Crystal record: MoRh4 (I4/m)

The starting structure is a calculated one from the Alexandria database (agm002162929).

The geometry is from r2SCAN (our DFT code, 500 eV cutoff) under symmetry constraints. Single-point runs followed with the hybrid HSE06 (our DFT code). Values from PBEsol (our DFT code) and the machine-learned potential SevenNet-l3i5 follow a separate relaxation.

Computing times, on virtual CPUs of a shared AMD EPYC server
Method | k-points | One run
r2SCAN (our DFT code) | 12×12×12 | 62 s on 1 CPU
r2SCAN (VASP) | 12×12×12 | not given
PBEsol (our DFT code) | 12×12×12 | 1.9 min on 1 CPU
r2SCAN-L (VASP) | 12×12×12 | not given
r2SCAN (our DFT code, second run) | 12×12×12 | 42 s on 1 CPU
HSE06 (our DFT code) | 11×11×11 | 38 s on 12 CPUs
HSE12 (our DFT code) | 11×11×11 | 45 s on 12 CPUs
SevenNet-l3i5 | n/a | under 1 s on 1 CPU
One run is the wall time to compute the 5-atom cell from scratch, at fixed geometry with those k-points, plus any analysis of its bands, orbitals and charges, which differs between methods.

HSE06 tends to make a metal's bands too wide and its moments too large, so a GGA is often nearer to measurement. The density of states is a broadened average over interpolated bands, and can be 20% or more from the value at the Fermi level itself.

Property | r2SCAN | HSE06 | PBEsol | SevenNet-l3i5
Formation energy (eV/atom) | −0.141 | n/a | −0.148 | −0.154
Volume per atom (Å³) | 14.02 | n/a | 13.80 | 14.55
Bulk modulus (GPa) | n/a | n/a | 297 | 255
Density of states at E_F (states/eV per atom) | 1.13 | 0.84 | 1.16 | n/a
Shear modulus (GPa) | n/a | n/a | 157 | 82
Debye temperature from elasticity (K) | n/a | n/a | 496 | 366
Highest phonon at Γ (cm⁻¹) | n/a | n/a | 224 | 188

It has no band gap in r2SCAN, and the states at the Fermi level are mainly Rh d. It has none in HSE06 or HSE12 either.

At 0 K, PBEsol finds no imaginary vibration at the zone centre.

data_MoRh4
_symmetry_space_group_name_H-M 'I4/m'
_symmetry_Int_Tables_number 87
_cell_length_a 6.045
_cell_length_b 6.045
_cell_length_c 3.835
_cell_angle_alpha 90
_cell_angle_beta 90
_cell_angle_gamma 90
loop_
_atom_site_label
_atom_site_fract_x
_atom_site_fract_y
_atom_site_fract_z
Mo1 0 0 0
Rh1 0.2025 0.3961 0